Relaxed structures: Zr4Se3Te5

Sheets with different numbers of (100) layers were taken from layered Zr4Se3Te5, stacked as in the bulk. Indices refer to the conventional cell of the ordered crystal (Pm). On the hexagonal axes of the simpler crystal in which Se and Te aren't told apart, (100) is of the type {0001}. Each sheet stands free in vacuum, and its atoms and in-plane lattice relaxed.

Zr4Se3Te5 (Pm), relaxed in r2SCAN+D3(BJ):
{"group": "Pm", "cell": {"a": 6.582, "b": 3.908, "c": 13.52, "beta": 90.21}, "sites": [["Se", "1a", 0.2402, 0, 0.0835], ["Se", "1b", 0.2379, 0.5, 0.3307], ["Se", "1b", 0.2417, 0.5, 0.8369], ["Te", "1a", 0.2794, 0, 0.584], ["Te", "1a", 0.7331, 0, 0.414], ["Te", "1a", 0.7333, 0, 0.918], ["Te", "1b", 0.7324, 0.5, 0.1657], ["Te", "1b", 0.7427, 0.5, 0.6671], ["Zr", "1a", 0.0161, 0, 0.2483], ["Zr", "1a", 0.017, 0, 0.7548], ["Zr", "1b", 0.0105, 0.5, 0.4961], ["Zr", "1b", 0.0158, 0.5, 0.001]]}

Zr4Se3Te5 (Pm), relaxed in rVV10:
{"group": "Pm", "cell": {"a": 6.615, "b": 3.934, "c": 13.592, "beta": 90.15}, "sites": [["Se", "1a", 0.246, 0, 0.0834], ["Se", "1b", 0.2426, 0.5, 0.3308], ["Se", "1b", 0.2472, 0.5, 0.8367], ["Te", "1a", 0.2818, 0, 0.5837], ["Te", "1a", 0.7273, 0, 0.4136], ["Te", "1a", 0.7286, 0, 0.9185], ["Te", "1b", 0.728, 0.5, 0.1657], ["Te", "1b", 0.7378, 0.5, 0.6677], ["Zr", "1a", 0.017, 0, 0.7551], ["Zr", "1a", 0.0172, 0, 0.248], ["Zr", "1b", 0.0092, 0.5, 0.4959], ["Zr", "1b", 0.0172, 0.5, 0.0009]]}

A sheet of Zr4Se3Te5 (Pm), 1 layer, relaxed in r2SCAN+D3(BJ):
12
Lattice="13.5645 0 0 0 3.9194 0 0 0 16.6679" pbc="T T F"
Te 7.937 0 6.454
Se 1.123 0 6.828
Se 4.456 1.96 6.808
Se 11.355 1.96 6.805
Zr 10.225 0 8.247
Zr 6.735 1.96 8.23
Zr 3.376 0 8.281
Zr 0.015 1.96 8.294
Te 9.019 1.96 10.048
Te 5.667 0 10.083
Te 12.434 0 10.137
Te 2.264 1.96 10.152

A sheet of Zr4Se3Te5 (Pm), 1 layer, relaxed in rVV10:
12
Lattice="13.598 0 0 0 3.9356 0 0 0 16.6679" pbc="T T F"
Te 7.953 0 6.426
Se 1.128 0 6.781
Se 4.477 1.968 6.77
Se 11.377 1.968 6.765
Zr 10.243 0 8.245
Zr 6.75 1.968 8.239
Zr 3.382 0 8.272
Zr 0.01 1.968 8.28
Te 5.677 0 10.135
Te 9.048 1.968 10.096
Te 12.473 0 10.172
Te 2.271 1.968 10.185

A sheet of Zr4Se3Te5 (Pm), 2 layers, relaxed in r2SCAN+D3(BJ):
24
Lattice="13.5426 0 0 0 3.9141 0 0 0 23.2842" pbc="T T F"
Te 7.911 0 6.467
Se 1.119 0 6.836
Se 4.446 1.957 6.824
Se 11.348 1.957 6.795
Zr 10.214 0 8.237
Zr 3.362 0 8.295
Zr 0.014 1.957 8.311
Zr 6.722 1.957 8.258
Te 9.025 1.957 10.038
Te 5.647 0 10.1
Te 12.409 0 10.146
Te 2.255 1.957 10.167
Te 7.935 0 13.128
Se 1.148 0 13.388
Se 4.502 1.957 13.397
Se 11.334 1.957 13.402
Zr 3.392 0 14.855
Zr 10.234 0 14.882
Zr 0.033 1.957 14.856
Zr 6.745 1.957 14.889
Te 5.645 0 16.721
Te 12.468 0 16.725
Te 2.277 1.957 16.718
Te 9.041 1.957 16.692

A sheet of Zr4Se3Te5 (Pm), 2 layers, relaxed in rVV10:
24
Lattice="13.5904 0 0 0 3.9341 0 0 0 23.2842" pbc="T T F"
Te 7.94 0 6.419
Se 11.386 1.967 6.736
Se 1.126 0 6.774
Se 4.472 1.967 6.768
Zr 10.25 0 8.214
Zr 6.748 1.967 8.247
Zr 3.374 0 8.268
Zr 0.014 1.967 8.283
Te 5.662 0 10.131
Te 9.068 1.967 10.063
Te 12.461 0 10.166
Te 2.266 1.967 10.186
Te 7.956 0 13.123
Se 1.15 0 13.356
Se 4.522 1.967 13.375
Se 11.367 1.967 13.376
Zr 3.401 0 14.864
Zr 10.267 0 14.9
Zr 0.029 1.967 14.861
Zr 6.764 1.967 14.919
Te 5.655 0 16.791
Te 12.515 0 16.779
Te 2.282 1.967 16.77
Te 9.077 1.967 16.757
